Crystal record: YSc2Ga2N5 (R3m)

This crystal was derived from YSc2In2N5 (R3m; itself made from ScN by substitution) by replacing In by Ga.

Method
PBE: plane-wave DFT, gave the structure
HSEsol: hybrid DFT, at the PBE geometry
PET-OMat-S: machine-learned potential, relaxed for itself

Computing times, on virtual CPUs of a shared Intel Xeon (Granite Rapids) server
Method | k-points | One run
PBE | 9×9×9 | 2.7 min on 1 CPU
r2SCAN | 9×9×9 | 2.1 min on 1 CPU
HSEsol | 5×5×5 | 2 min on 4 CPUs
PET-OMat-S | n/a | under 1 s on 1 CPU
One run is the wall time to compute the 10-atom cell from scratch, at fixed geometry with those k-points, plus any analysis of its bands, orbitals and charges, which differs between methods.

The HSEsol k-mesh misses a band edge, which was reached by a step of 0.30 eV along the PBE bands. In PBE, the valence edge lies off the points of symmetry and was only roughly located, which at times puts the hole mass 10% or more off.

Structure
The crystal is trigonal (R3m). Its primitive cell in extended XYZ format, in Å:
10
Lattice="1.6075 2.7842 0 1.6075 -2.7842 0 -1.6075 -0.9281 -12.7536" pbc="T T T"
N 0 0 -11.342
N 1.607 -0.928 -8.957
N 0 -1.856 -6.425
N 0 0 -4.05
N 1.607 -0.928 -1.152
Sc 1.607 -0.928 -12.587
Sc 0 0 -7.675
Y 1.607 0.928 -2.609
Ga 0 -1.856 -10.136
Ga 1.607 -0.928 -5.213

Y has 6 N at 2.35 to 2.36 Å; Sc has 6 N at 2.23 to 2.28 Å; Ga has 6 N at 2.19 to 2.22 Å.

Properties
Property | Method and value
Band gap (eV) | PBE gives 0.90, HSEsol gives 1.86
Formation energy (eV/atom) | PBE gives −1.012, PET-OMat-S gives −1.089
Volume per atom (Å³) | PBE gives 11.42, PET-OMat-S gives 11.45
Bulk modulus (GPa) | PET-OMat-S gives 181
Harmonic-mean electron mass (m_e) | PBE gives 0.434
Harmonic-mean hole mass (m_e) | PBE gives 0.64

In PBE the gap is indirect; the valence edge is mainly N p; the conduction edge is mainly Y d and Sc d.

Stability
At 0 K, PBE finds no imaginary vibration at the zone centre.